Computed properties of Ba2RhPdSn4 (Amm2)

The starting structure is a calculated one from the Open Quantum Materials Database.

Method
Structure relaxed by r2SCAN in the program VASP. Relaxed separately: PBEsol (VASP), the machine-learned potential PET-OMat-S and BEEF-vdW (VASP).

Computing times, on virtual CPUs of a shared AMD EPYC server
Method | k-points | One run
r2SCAN (VASP) | 5×9×9 | not given
PBEsol (VASP) | 5×9×9 | not given
BEEF-vdW (VASP) | 5×9×9 | not given
SCAN (VASP) | 5×9×9 | not given
PET-OMat-S | n/a | under 1 s on 1 CPU
PBEsol+DMFT (w2dynamics) | 8×8×4 | 11 min on 8 CPUs
One run is the wall time to compute the 8-atom cell from scratch, at fixed geometry with those k-points, plus any analysis of its bands, orbitals and charges, which differs between methods. DMFT's k-points and times are for primitive cells, which can have fewer atoms, and one run covers its bands and all the iterations of its loop.

BEEF-vdW is a GGA with nonlocal correlation for dispersion forces, fitted with surface chemistry in mind. The density of states is a broadened average over interpolated bands, and can be 20% or more from the value at the Fermi level itself.

Structure
The crystal is orthorhombic (Amm2). Its primitive cell in JSON:
{"lattice_angstrom": [[7.7577, 0.0, 0.0], [0.0, 2.2047, 6.387], [0.0, -2.2047, 6.387]], "species": ["Rh", "Pd", "Sn", "Sn", "Sn", "Sn", "Ba", "Ba"], "fractional": [[0.0, 0.2733, 0.2733], [0.5, 0.8355, 0.8355], [0.1937, 0.7219, 0.7219], [0.8063, 0.7219, 0.7219], [0.2993, 0.3877, 0.3877], [0.7007, 0.3877, 0.3877], [0.0, 0.0033, 0.0033], [0.5, 0.1074, 0.1074]]}

Properties
Property | Method and value
Formation energy (eV/atom) | r2SCAN gives −0.724, PBEsol gives −0.718, PET-OMat-S gives −0.665, BEEF-vdW gives −0.656
Volume per atom (Å³) | r2SCAN gives 27.31, PBEsol gives 26.19, PET-OMat-S gives 27.89, BEEF-vdW gives 28.14
Bulk modulus (GPa) | PET-OMat-S gives 49
Density of states at E_F (states/eV per atom) | r2SCAN gives 0.44, PBEsol gives 0.45, BEEF-vdW gives 0.47

It has no band gap in r2SCAN. Dynamical mean-field theory (PBEsol+DMFT in w2dynamics; U = 4.5 eV and J = 0.67 eV on Rh d) describes the paramagnet at 600 K. Such results depend on U and J. The paramagnet is a Fermi liquid. It has a mass enhancement of 1.0 and no large unscreened d moment.

Stability
At 0 K, PET-OMat-S finds no imaginary vibration in a supercell of 64 atoms.